Computed properties of TiRh2In (P4/mmm)

This crystal was derived from TiRh2Zn (P4/mmm) by replacing Zn by In.

We optimised the atoms and lattice with plane-wave r2SCAN in our DFT code, keeping the symmetry. For comparison we relaxed it with the hybrid HSE06 (our DFT code).

Computing times, on virtual CPUs of a shared AMD EPYC server
Method | k-points | One run
r2SCAN (our DFT code) | 12×12×6 | 37 s on 1 CPU
r2SCAN+rVV10 (VASP) | 12×12×6 | not given
MS-PBEl (VASP) | 12×12×6 | not given
HSE06 (our DFT code) | 10×10×5 | 29 s on 4 CPUs
HSEsol (our DFT code) | 10×10×5 | 28 s on 4 CPUs
PBEsol+DMFT (w2dynamics) | 18×18×10 | not given
One run is the wall time to compute the 4-atom cell from scratch, at fixed geometry with those k-points, plus any analysis of its bands, orbitals and charges, which differs between methods. DMFT's k-points and times are for primitive cells, which can have fewer atoms, and one run covers its bands and all the iterations of its loop.

The plasma energy is the unscreened one, from the bands' slopes on the Fermi surface, which was sampled on a fine grid of its own, and not on the k-mesh. It is not the plasmon's energy, which is shifted by transitions between bands. Among metals that have been measured, Drude fits to optical data mostly come within 10% of such values for simple and noble metals. They are up to about 40% lower for transition metals and their compounds, and lower still for strongly correlated ones. The mean over directions is a root mean square, and can be far from the value in any one direction: here the values in the basal plane and along c differ by a factor of up to 2.1. The product ρλ of resistivity and mean free path follows from the Fermi surface alone, which was sampled on a fine grid of its own, and not on the k-mesh. It assumes one mean free path λ for all electrons, and gives neither ρ nor λ by itself. The smaller it is, the less resistivity a thin film's or wire's surfaces add. As a guide to real films it is rough: among metals that have been measured, fits to resistivity against thickness match it for some, and are larger for most, at times tenfold. The mean over directions is a harmonic one, and can be far from the value in any one direction: here the values in the basal plane and along c differ by a factor of up to 5.2. HSE06 tends to make a metal's bands too wide and its moments too large, so a GGA is often nearer to measurement.

Property | Method and value
Formation energy (eV/atom) | r2SCAN gives −0.738, HSE06 gives −0.878
Volume per atom (Å³) | r2SCAN gives 15.62, HSE06 gives 15.49
Drude plasma energy (mean over directions), in eV | r2SCAN gives 3.77
Resistivity times mean free path, ρλ (mean over directions), in 10⁻¹⁶ Ω m² | r2SCAN gives 14.0

It has no band gap in r2SCAN, and the states at the Fermi level are mainly Rh d and Ti d. It has none in HSE06 or HSEsol either. Dynamical mean-field theory (PBEsol+DMFT in w2dynamics; U = 4.5 eV and J = 0.67 eV on Rh d; U = 3.7 eV and J = 0.57 eV on Ti d) describes the paramagnet at 600 K. Such results depend on U and J. The paramagnet is a Fermi liquid. It has a mass enhancement of 1.1 and no large unscreened d moment.

At 0 K, PBEsol in our DFT code finds it unstable against strain, though PBEsol in the program Quantum ESPRESSO finds no imaginary vibration at the zone centre.

The crystal is tetragonal (P4/mmm). Its primitive cell in POSCAR format:
TiRh2In
1.0
3.1928 0 0
0 3.1928 0
0 0 6.129
Ti In Rh
1 1 2
Direct
0 0 0
0 0 0.5
0.5 0.5 0.2323
0.5 0.5 0.7677